Mg2Ge2Sb3As (C2)

Mg2Ge2Sb3As was built from MgGeAs2 (I-42d) by replacing 75% of the As by Sb in an ordered pattern.

The geometry is from HSE06 (VASP, 500 eV cutoff) under symmetry constraints. Values from r2SCAN (VASP) and the machine-learned potential PET-OMat-S+D3(BJ) follow a separate relaxation.

Computing times, on virtual CPUs of a shared Intel Xeon server
Method | k-points | One run
HSE06 (VASP) | 3×3×3 | 8.6 min on 6 CPUs
r2SCAN (VASP) | 5×5×5 | 4.2 min on 2 CPUs
mBEEF (VASP) | 5×5×5 | 7 min on 1 CPU
LC-ωPBE (VASP) | 3×3×3 | 8.6 min on 4 CPUs
PET-OMat-S+D3(BJ) | n/a | under 1 s on 1 CPU
One run is the wall time to compute the 8-atom cell from scratch, at fixed geometry with those k-points, plus any analysis of its bands, orbitals and charges, which differs between methods. Semilocal runs correct the energies, forces and stresses of HSE06 (VASP) for a coarse k-mesh, and a single run's time leaves them out.

Spin-orbit coupling is left out of the properties listed below, though the crystal holds Sb. The HSE06 k-mesh is coarse, which can put its gap about 0.05 eV off.

Property | HSE06 | r2SCAN | PET-OMat-S+D3(BJ)
Band gap (eV) | 1.00 | 0.71 | n/a
Formation energy (eV/atom) | −0.180 | −0.182 | −0.037
Volume per atom (Å³) | 29.48 | 29.60 | 29.31
Bulk modulus (GPa) | n/a | n/a | 45

In HSE06 the gap is direct; the valence edge is mainly Sb p. LC-ωPBE typically makes a semiconductor's gap 4.5 eV too wide. The hybrid LC-ωPBE in the program VASP disagrees on the band gap, giving 5.10 eV. PBEsol in the program VASP disagrees on the band gap, giving 0.32 eV.

At 0 K, PET-OMat-S+D3(BJ) finds no imaginary vibration in a supercell of 64 atoms. Its HSE06 energy of mixing from MgGeAs2 and MgGeSb2 in the I-42d structure is +10 meV/atom.

data_Mg2Ge2Sb3As
_symmetry_space_group_name_H-M 'C2'
_symmetry_Int_Tables_number 5
_cell_length_a 13.337
_cell_length_b 6.34
_cell_length_c 6.265
_cell_angle_alpha 90
_cell_angle_beta 117.06
_cell_angle_gamma 90
loop_
_atom_site_label
_atom_site_fract_x
_atom_site_fract_y
_atom_site_fract_z
Mg1 0.3833 0.3912 0.1466
Ge1 0.1217 0.3629 0.3832
Sb1 0 0.5957 0
Sb2 0.251 0.1224 0.268
As1 0 0.1514 0.5